Relaxed structures: Pb3SnSeSTe2

The S and Se atoms of Pb3SnSeSTe2 were arranged in different patterns on the sites that they share. All patterns used one cell of 16 atoms with 4 of these sites, and the atoms and the lattice relaxed.

Pb3SnSeSTe2 (Pm), Pm order with 40% unlike pairs, relaxed in HSE06 (VASP):
{"group": "Pm", "cell": {"a": 7.618, "b": 4.409, "c": 14.917, "beta": 98.71}, "sites": [["Pb", "1a", 0.1325, 0, 0.3869], ["Pb", "1a", 0.4032, 0, 0.1189], ["Pb", "1a", 0.6193, 0, 0.8782], ["Pb", "1b", 0.1436, 0.5, 0.8838], ["Pb", "1b", 0.4096, 0.5, 0.6242], ["Pb", "1b", 0.6328, 0.5, 0.3772], ["S", "1b", 0.4871, 0.5, 0.9787], ["S", "1b", 0.743, 0.5, 0.7439], ["Se", "1a", 0.4931, 0, 0.4898], ["Se", "1a", 0.7496, 0, 0.2489], ["Sn", "1a", 0.8547, 0, 0.6458], ["Sn", "1b", 0.8709, 0.5, 0.1372], ["Te", "1a", 0.2358, 0, 0.7386], ["Te", "1a", 0.9901, 0, 0.0053], ["Te", "1b", 0.2427, 0.5, 0.2346], ["Te", "1b", 0.992, 0.5, 0.5079]]}

Pb3SnSeSTe2 (Pm), Pm order with 40% unlike pairs, relaxed in PBEsol (VASP):
{"group": "Pm", "cell": {"a": 7.532, "b": 4.37, "c": 14.58, "beta": 99.37}, "sites": [["Pb", "1a", 0.1287, 0, 0.3804], ["Pb", "1a", 0.4047, 0, 0.1125], ["Pb", "1a", 0.6256, 0, 0.8724], ["Pb", "1b", 0.1382, 0.5, 0.8814], ["Pb", "1b", 0.4103, 0.5, 0.6237], ["Pb", "1b", 0.6285, 0.5, 0.3746], ["S", "1b", 0.493, 0.5, 0.9857], ["S", "1b", 0.7491, 0.5, 0.7533], ["Se", "1a", 0.4972, 0, 0.4922], ["Se", "1a", 0.7521, 0, 0.2518], ["Sn", "1a", 0.8518, 0, 0.6402], ["Sn", "1b", 0.858, 0.5, 0.1329], ["Te", "1a", 0.2373, 0, 0.7404], ["Te", "1a", 0.9925, 0, 0.0086], ["Te", "1b", 0.2397, 0.5, 0.2367], ["Te", "1b", 0.9934, 0.5, 0.5131]]}

Pb3SnSeSTe2 (Pm), Pm order with 40% unlike pairs, relaxed in r2SCAN (VASP):
{"group": "Pm", "cell": {"a": 7.62, "b": 4.42, "c": 14.981, "beta": 98.58}, "sites": [["Pb", "1a", 0.1321, 0, 0.387], ["Pb", "1a", 0.4046, 0, 0.1186], ["Pb", "1a", 0.6191, 0, 0.8786], ["Pb", "1b", 0.141, 0.5, 0.8837], ["Pb", "1b", 0.4104, 0.5, 0.6243], ["Pb", "1b", 0.6321, 0.5, 0.3777], ["S", "1b", 0.4857, 0.5, 0.9779], ["S", "1b", 0.745, 0.5, 0.7444], ["Se", "1a", 0.4925, 0, 0.489], ["Se", "1a", 0.7501, 0, 0.2487], ["Sn", "1a", 0.8558, 0, 0.6466], ["Sn", "1b", 0.8709, 0.5, 0.1381], ["Te", "1a", 0.2364, 0, 0.7384], ["Te", "1a", 0.9894, 0, 0.0051], ["Te", "1b", 0.2431, 0.5, 0.2343], ["Te", "1b", 0.9919, 0.5, 0.5078]]}

Pb3SnSeSTe2 (Cm), relaxed in HSE06 (VASP):
{"group": "Cm", "cell": {"a": 14.832, "b": 4.412, "c": 7.636, "beta": 98.69}, "sites": [["Pb", "2a", 0.1182, 0.5, 0.8567], ["Pb", "2a", 0.1237, 0, 0.3783], ["Pb", "2a", 0.3865, 0.5, 0.5958], ["S", "2a", 0.0171, 0.5, 0.517], ["Se", "2a", 0.2524, 0.5, 0.2579], ["Sn", "2a", 0.364, 0, 0.135], ["Te", "2a", 0.2671, 0, 0.7634], ["Te", "2a", 0.4969, 0.5, 0.0123]]}

Pb3SnSeSTe2 (Cm), relaxed in PBEsol (VASP):
{"group": "Cm", "cell": {"a": 14.575, "b": 4.37, "c": 7.527, "beta": 99.41}, "sites": [["Pb", "2a", 0.122, 0.5, 0.8624], ["Pb", "2a", 0.1256, 0, 0.3813], ["Pb", "2a", 0.3881, 0.5, 0.596], ["S", "2a", 0.0125, 0.5, 0.5073], ["Se", "2a", 0.248, 0.5, 0.2499], ["Sn", "2a", 0.3691, 0, 0.1473], ["Te", "2a", 0.2664, 0, 0.7635], ["Te", "2a", 0.4942, 0.5, 0.0088]]}

Pb3SnSeSTe2 (Cm), relaxed in r2SCAN (VASP):
{"group": "Cm", "cell": {"a": 14.96, "b": 4.421, "c": 7.617, "beta": 98.36}, "sites": [["Pb", "2a", 0.1177, 0.5, 0.8594], ["Pb", "2a", 0.1218, 0, 0.3805], ["Pb", "2a", 0.3856, 0.5, 0.5956], ["S", "2a", 0.0193, 0.5, 0.5171], ["Se", "2a", 0.2534, 0.5, 0.2554], ["Sn", "2a", 0.3619, 0, 0.1351], ["Te", "2a", 0.2683, 0, 0.7616], ["Te", "2a", 0.4979, 0.5, 0.0118]]}

Pb3SnSeSTe2 (Pm), Pm order with 20% unlike pairs, relaxed in HSE06 (VASP):
{"group": "Pm", "cell": {"a": 7.655, "b": 4.416, "c": 14.751, "beta": 99.06}, "sites": [["Pb", "1a", 0.133, 0, 0.3769], ["Pb", "1a", 0.4128, 0, 0.1156], ["Pb", "1a", 0.625, 0, 0.8758], ["Pb", "1b", 0.1448, 0.5, 0.8841], ["Pb", "1b", 0.4014, 0.5, 0.6166], ["Pb", "1b", 0.6307, 0.5, 0.3655], ["S", "1a", 0.7396, 0, 0.2435], ["S", "1b", 0.4852, 0.5, 0.9867], ["Se", "1a", 0.4882, 0, 0.4824], ["Se", "1b", 0.741, 0.5, 0.7494], ["Sn", "1a", 0.8635, 0, 0.6343], ["Sn", "1b", 0.8608, 0.5, 0.1358], ["Te", "1a", 0.2339, 0, 0.7371], ["Te", "1a", 0.9868, 0, 0.007], ["Te", "1b", 0.2345, 0.5, 0.2339], ["Te", "1b", 0.9858, 0.5, 0.5038]]}

Pb3SnSeSTe2 (Pm), Pm order with 20% unlike pairs, relaxed in PBEsol (VASP):
{"group": "Pm", "cell": {"a": 7.527, "b": 4.371, "c": 14.566, "beta": 99.45}, "sites": [["Pb", "1a", 0.1226, 0, 0.3729], ["Pb", "1a", 0.4092, 0, 0.114], ["Pb", "1a", 0.6215, 0, 0.8758], ["Pb", "1b", 0.1365, 0.5, 0.8808], ["Pb", "1b", 0.4004, 0.5, 0.6152], ["Pb", "1b", 0.6278, 0.5, 0.3644], ["S", "1a", 0.7496, 0, 0.2468], ["S", "1b", 0.4942, 0.5, 0.9892], ["Se", "1a", 0.4943, 0, 0.4835], ["Se", "1b", 0.7508, 0.5, 0.7531], ["Sn", "1a", 0.8542, 0, 0.6318], ["Sn", "1b", 0.8492, 0.5, 0.1334], ["Te", "1a", 0.237, 0, 0.7374], ["Te", "1a", 0.9922, 0, 0.0097], ["Te", "1b", 0.2366, 0.5, 0.234], ["Te", "1b", 0.9909, 0.5, 0.5062]]}

Pb3SnSeSTe2 (Pm), Pm order with 20% unlike pairs, relaxed in r2SCAN (VASP):
{"group": "Pm", "cell": {"a": 7.64, "b": 4.423, "c": 14.871, "beta": 98.64}, "sites": [["Pb", "1a", 0.1312, 0, 0.3777], ["Pb", "1a", 0.4128, 0, 0.1163], ["Pb", "1a", 0.6227, 0, 0.8778], ["Pb", "1b", 0.142, 0.5, 0.8848], ["Pb", "1b", 0.4019, 0.5, 0.6177], ["Pb", "1b", 0.6292, 0.5, 0.3677], ["S", "1a", 0.7426, 0, 0.242], ["S", "1b", 0.4844, 0.5, 0.9841], ["Se", "1a", 0.4879, 0, 0.4802], ["Se", "1b", 0.7428, 0.5, 0.7482], ["Sn", "1a", 0.8639, 0, 0.6364], ["Sn", "1b", 0.8609, 0.5, 0.1385], ["Te", "1a", 0.2352, 0, 0.7358], ["Te", "1a", 0.9868, 0, 0.0058], ["Te", "1b", 0.2364, 0.5, 0.2326], ["Te", "1b", 0.9864, 0.5, 0.5026]]}
